Relaxed structures: MnTe

Hydrostatic pressure was applied to MnTe. The atoms and the lattice relaxed at each pressure.

MnTe (P63/mmc), spin-polarized, relaxed in LDA:
{"group": "P6_3/mmc", "cell": {"a": 3.973, "c": 5.096}, "sites": [["Mn", "2a", 0, 0, 0], ["Te", "2c", "1/3", "2/3", 0.25]]}

MnTe (P63/mmc), at 4 GPa, spin-polarized, relaxed in LDA:
{"group": "P6_3/mmc", "cell": {"a": 3.909, "c": 5.032}, "sites": [["Mn", "2a", 0, 0, 0], ["Te", "2c", "1/3", "2/3", 0.25]]}

MnTe (P63/mmc), at 16 GPa, relaxed in LDA (doubtful):
{"group": "P6_3/mmc", "cell": {"a": 3.875, "c": 4.702}, "sites": [["Mn", "2a", 0, 0, 0], ["Te", "2c", "1/3", "2/3", 0.25]]}
